Trigonal SrMgZn2 from first principles

SrMgZn2 was built from SrMgCu2 (R-3m) by replacing Cu by Zn.

How was it computed?
r2SCAN: meta-GGA DFT, gave the structure
HSE06: hybrid DFT, relaxed for itself

Computing times, on virtual CPUs of a shared AMD EPYC server
Method | k-points | One run
r2SCAN | 9×9×9 | 31 s on 1 CPU
r2SCAN+SOC | 9×9×9 | 74 s on 1 CPU
HSE06 | 7×7×7 | 58 s on 4 CPUs
HISS | 7×7×7 | 57 s on 4 CPUs
One run is the wall time to compute the 4-atom cell from scratch, at fixed geometry with those k-points, plus any analysis of its bands, orbitals and charges, which differs between methods.

The plasma energy is the unscreened one, from the bands' slopes on the Fermi surface, which was sampled on a fine grid of its own, and not on the k-mesh. It is not the plasmon's energy, which is shifted by transitions between bands. Among metals that have been measured, Drude fits to optical data mostly come within 10% of such values for simple and noble metals. They are up to about 40% lower for transition metals and their compounds, and lower still for strongly correlated ones. The mean over directions is a root mean square, and can be far from the value in any one direction: here the values in the basal plane and along c differ by a factor of up to 1.5. The resistivity is only the part that phonons cause in a perfect, ordered crystal, by the Boltzmann equation with harmonic phonons and no thermal expansion. In tests, half of 74 compounds measured 1.1 to 2 times r2SCAN's value, or 1.2 to 2.1 times PBEsol's, in part from their defects. A quarter measured more, carbides often several times as much, and a few about a third less than was computed. The mean over directions is the inverse of the mean conductivity, and is near a polycrystal's value. HSE06 tends to make a metal's bands too wide and its moments too large, so a GGA is often nearer to measurement.

Where are the atoms?
The crystal is trigonal (R-3m). Its primitive cell in JSON:
{"lattice_angstrom": [[2.299, 3.9819, 0.0], [-2.299, 3.9819, 0.0], [0.0, -2.6546, 5.5433]], "species": ["Mg", "Zn", "Zn", "Sr"], "fractional": [[0.5, 0.5, 0.5], [0.1948, 0.1948, 0.5843], [0.8052, 0.8052, 0.4157], [0.0, 0.0, 0.0]]}

What does the calculation predict?
Property | r2SCAN | HSE06
Formation energy (eV/atom) | −0.167 | −0.142
Volume per atom (Å³) | 25.37 | 26.28
Resistivity from phonons at 300 K (mean over directions), in μΩ cm | 20.0 | n/a
Drude plasma energy (mean over directions), in eV | 5.21 | n/a

It has no band gap in r2SCAN. It has none in HSE06 or HISS either.

What is known of its stability?
At 0 K, r2SCAN finds no imaginary vibration in a supercell of 256 atoms.